Relaxed structures: TaPt4

Films of TaPt4 were cut with (001), (100), (110) or (101) faces. Each has the bulk's composition, and bare surfaces. Indices refer to the conventional cell of the ordered crystal (I4/m). On the cubic axes of the simpler crystal in which Ta and Pt aren't told apart, (001) is of the type {100}, (100) is of the type {310}, (110) is of the type {210} and (101) is of the type {531}. The in-plane lattice was held at the bulk's, and all atoms relaxed.

The (001) surface of TaPt4 (I4/m), 11.7 Å film, relaxed in r2SCAN:
30
Lattice="6.2997 0 0 0 6.2997 0 0 0 22.7814" pbc="T T F"
Pt 1.891 0.688 6.525
Pt 5.612 1.891 6.525
Pt 0.688 4.409 6.525
Pt 4.409 5.612 6.525
Ta 3.15 3.15 6.706
Ta 0 0 8.405
Pt 3.747 1.267 8.449
Pt 1.267 2.553 8.449
Pt 5.033 3.747 8.449
Pt 2.553 5.033 8.449
Pt 1.855 0.646 10.4
Pt 5.653 1.855 10.4
Pt 0.646 4.445 10.4
Pt 4.445 5.653 10.4
Ta 3.15 3.15 10.458
Ta 0 0 12.324
Pt 3.796 1.295 12.381
Pt 1.295 2.503 12.381
Pt 5.005 3.796 12.381
Pt 2.503 5.005 12.381
Pt 1.883 0.597 14.332
Pt 5.703 1.883 14.332
Pt 0.597 4.416 14.332
Pt 4.416 5.703 14.332
Ta 3.15 3.15 14.377
Ta 0 0 16.076
Pt 3.838 1.259 16.256
Pt 1.259 2.462 16.256
Pt 5.041 3.838 16.256
Pt 2.462 5.041 16.256

The (001) surface of TaPt4 (I4/m), 11.7 Å film, relaxed in PBEsol:
30
Lattice="6.2614 0 0 0 6.2614 0 0 0 22.7814" pbc="T T F"
Pt 1.878 0.673 6.546
Pt 5.589 1.878 6.546
Pt 0.673 4.383 6.546
Pt 4.383 5.589 6.546
Ta 3.131 3.131 6.696
Ta 0 0 8.415
Pt 3.725 1.262 8.458
Pt 1.262 2.536 8.458
Pt 4.999 3.725 8.458
Pt 2.536 4.999 8.458
Pt 1.848 0.64 10.405
Pt 5.622 1.848 10.405
Pt 0.64 4.413 10.405
Pt 4.413 5.622 10.405
Ta 3.131 3.131 10.455
Ta 0 0 12.326
Pt 3.77 1.283 12.376
Pt 1.283 2.491 12.376
Pt 4.979 3.77 12.376
Pt 2.491 4.979 12.376
Pt 1.869 0.594 14.323
Pt 5.667 1.869 14.323
Pt 0.594 4.393 14.323
Pt 4.393 5.667 14.323
Ta 3.131 3.131 14.367
Ta 0 0 16.086
Pt 3.803 1.252 16.235
Pt 1.252 2.458 16.235
Pt 5.009 3.803 16.235
Pt 2.458 5.009 16.235

The (100) surface of TaPt4 (I4/m), 12.5 Å film, relaxed in r2SCAN:
20
Lattice="3.9256 0 0 0 6.2997 0 0 0 24.9367" pbc="T T F"
Pt 1.963 5.644 6.653
Pt 0 1.4 7.167
Ta 1.963 3.178 7.807
Pt 0 5.034 8.302
Pt 1.963 0.66 9.079
Pt 0 2.534 9.581
Pt 1.963 4.446 10.208
Ta 0 0.003 10.921
Pt 1.963 1.879 11.544
Pt 0 3.805 12.18
Pt 1.963 5.644 12.757
Pt 0 1.271 13.393
Ta 1.963 3.147 14.015
Pt 0 5.004 14.728
Pt 1.963 0.616 15.356
Pt 0 2.49 15.858
Pt 1.963 4.416 16.635
Ta 0 6.271 17.129
Pt 1.963 1.75 17.77
Pt 0 3.806 18.284

The (100) surface of TaPt4 (I4/m), 12.5 Å film, relaxed in PBEsol:
20
Lattice="3.9125 0 0 0 6.2614 0 0 0 24.9367" pbc="T T F"
Pt 1.956 5.637 6.692
Pt 0 1.358 7.212
Ta 1.956 3.157 7.824
Pt 0 5.002 8.329
Pt 1.956 0.658 9.097
Pt 0 2.522 9.601
Pt 1.956 4.415 10.225
Ta 0 0.002 10.928
Pt 1.956 1.871 11.55
Pt 0 3.782 12.18
Pt 1.956 5.61 12.757
Pt 0 1.26 13.387
Ta 1.956 3.129 14.009
Pt 0 4.977 14.712
Pt 1.956 0.608 15.335
Pt 0 2.473 15.839
Pt 1.956 4.39 16.608
Ta 0 6.235 17.112
Pt 1.956 1.773 17.725
Pt 0 3.755 18.245

The (110) surface of TaPt4 (I4/m), 13.3 Å film, relaxed in r2SCAN:
15
Lattice="3.9256 0 0 -1.9628 4.4546 0 0 0 25.3848" pbc="T T F"
Pt 1.963 3.591 6.634
Pt 0 1.714 7.392
Ta 0 4.447 8.226
Pt 1.963 2.619 9.142
Pt 0 0.842 10.048
Pt 0 3.59 10.918
Pt 1.963 1.779 11.826
Ta 0 0 12.692
Pt 0 2.675 13.559
Pt 1.963 0.864 14.467
Pt 1.963 3.613 15.337
Pt 0 1.835 16.243
Ta 1.963 0.008 17.159
Pt 1.963 2.74 17.993
Pt 0 0.863 18.75

The (110) surface of TaPt4 (I4/m), 13.3 Å film, relaxed in PBEsol:
15
Lattice="3.9125 0 0 -1.9563 4.4275 0 0 0 25.3848" pbc="T T F"
Pt 1.956 3.57 6.67
Pt 0 1.72 7.424
Ta 0 4.425 8.243
Pt 1.956 2.613 9.172
Pt 0 0.845 10.062
Pt 0 3.569 10.925
Pt 1.956 1.768 11.832
Ta 0 0 12.692
Pt 0 2.659 13.553
Pt 1.956 0.859 14.46
Pt 1.956 3.583 15.323
Pt 0 1.815 16.213
Ta 1.956 0.002 17.142
Pt 1.956 2.707 17.96
Pt 0 0.858 18.715

The (101) surface of TaPt4 (I4/m), 13.3 Å film, relaxed in r2SCAN:
20
Lattice="4.8678 0.0019 0 -0.7933 4.8027 0 0 0 25.5957" pbc="T T F"
Pt 2.468 3.756 6.593
Pt 0.766 0.154 7.2
Ta 3.247 1.347 7.902
Pt 0.774 2.595 8.297
Pt 3.232 3.767 9.199
Pt 1.68 0.286 9.794
Pt 4.142 1.494 10.424
Ta 1.672 2.726 11.161
Pt 4.163 3.914 11.826
Pt 2.49 0.359 12.443
Pt 0.089 1.583 13.153
Pt 2.491 2.833 13.77
Ta 0.114 4.019 14.435
Pt 3.306 0.45 15.172
Pt 0.9 1.657 15.802
Pt 3.423 2.98 16.397
Pt 1.012 4.15 17.299
Ta 4.201 0.597 17.694
Pt 1.814 1.788 18.396
Pt 4.186 2.99 19.003

The (101) surface of TaPt4 (I4/m), 13.3 Å film, relaxed in PBEsol:
20
Lattice="4.8404 0 0 -0.7907 4.7754 0 0 0 25.5957" pbc="T T F"
Pt 2.466 3.729 6.627
Pt 0.786 0.139 7.225
Ta 3.241 1.333 7.907
Pt 0.791 2.571 8.343
Pt 3.236 3.751 9.208
Pt 1.677 0.275 9.811
Pt 4.114 1.479 10.441
Ta 1.669 2.704 11.158
Pt 4.134 3.89 11.828
Pt 2.476 0.354 12.451
Pt 0.089 1.576 13.145
Pt 2.48 2.815 13.768
Ta 0.105 4.002 14.438
Pt 3.291 0.451 15.154
Pt 0.887 1.655 15.784
Pt 3.378 2.954 16.387
Pt 0.983 4.135 17.253
Ta 4.164 0.597 17.689
Pt 1.778 1.791 18.371
Pt 4.148 2.976 18.968
